Crystal record: HfTi2N3 (C2/c)

The starting structure is that of TiN (Fm-3m), with 1/3 of the Ti replaced by Hf in one ordered arrangement.

How was it computed?
Structure relaxed by PBEsol in the program VASP. Relaxed separately: the machine-learned potential PET-OMat-S.

Computing times, on virtual CPUs of a shared server
Method | k-points | One run
PBEsol (VASP) | 7×7×6 | 5.1 min on 2 CPUs
PET-OMat-S | n/a | under 1 s on 1 CPU
One run is the wall time to compute the 12-atom cell from scratch, at fixed geometry with those k-points, plus any analysis of its bands, orbitals and charges, which differs between methods.

The density of states is a broadened average over interpolated bands, and can be 20% or more from the value at the Fermi level itself.

Where are the atoms?
The crystal is monoclinic (C2/c). Its primitive cell in extended XYZ format, in Å:
12
Lattice="2.6415 -4.5827 0.0007 2.6415 4.5827 0.0007 -1.7596 0 4.9884" pbc="T T T"
N 2.166 0.782 4.983
N 0.477 0.782 2.501
N 1.357 -0.782 0.007
N 3.046 -0.782 2.489
N 1.321 2.291 0
N 0.441 -2.291 2.495
Ti 2.202 0.776 1.248
Ti 1.322 -0.776 3.742
Ti 1.322 2.27 3.742
Ti 2.202 -2.27 1.248
Hf 1.322 -3.809 3.742
Hf 2.202 3.809 1.248

What does the calculation predict?
Property | PBEsol | PET-OMat-S
Formation energy (eV/atom) | −1.940 | −1.779
Volume per atom (Å³) | 10.07 | 10.39
Bulk modulus (GPa) | n/a | 253
Density of states within 0.4 eV of E_F (states/eV per atom) | 0.40 | n/a
Highest phonon at Γ (cm⁻¹) | 660 | 635

It has no band gap in PBEsol, and the states at the Fermi level are mainly Ti d.

What is known of its stability?
At 0 K, PBEsol finds no imaginary vibration at the zone centre.